Relaxed structures: Zr4AlN3

Hydrostatic pressure was applied to Zr4AlN3. The atoms and the lattice relaxed at each pressure.

Zr4AlN3 (P63/mmc), at 2.5 GPa, relaxed in PBEsol (VASP):
{"group": "P6_3/mmc", "cell": {"a": 3.204, "c": 24.759}, "sites": [["Al", "2c", "1/3", "2/3", 0.25], ["N", "2a", 0, 0, 0], ["N", "4f", "1/3", "2/3", 0.6062], ["Zr", "4e", 0, 0, 0.1571], ["Zr", "4f", "1/3", "2/3", 0.0545]]}

Zr4AlN3 (P63/mmc), at 5 GPa, relaxed in PBEsol (VASP):
{"group": "P6_3/mmc", "cell": {"a": 3.192, "c": 24.65}, "sites": [["Al", "2c", "1/3", "2/3", 0.25], ["N", "2a", 0, 0, 0], ["N", "4f", "1/3", "2/3", 0.6064], ["Zr", "4e", 0, 0, 0.1575], ["Zr", "4f", "1/3", "2/3", 0.0546]]}

Zr4AlN3 (P63/mmc), at 7.5 GPa, relaxed in PBEsol (VASP):
{"group": "P6_3/mmc", "cell": {"a": 3.18, "c": 24.548}, "sites": [["Al", "2c", "1/3", "2/3", 0.25], ["N", "2a", 0, 0, 0], ["N", "4f", "1/3", "2/3", 0.6067], ["Zr", "4e", 0, 0, 0.1578], ["Zr", "4f", "1/3", "2/3", 0.0547]]}

Zr4AlN3 (P63/mmc), at 10 GPa, relaxed in PBEsol (VASP):
{"group": "P6_3/mmc", "cell": {"a": 3.169, "c": 24.452}, "sites": [["Al", "2c", "1/3", "2/3", 0.25], ["N", "2a", 0, 0, 0], ["N", "4f", "1/3", "2/3", 0.6069], ["Zr", "4e", 0, 0, 0.1581], ["Zr", "4f", "1/3", "2/3", 0.0548]]}
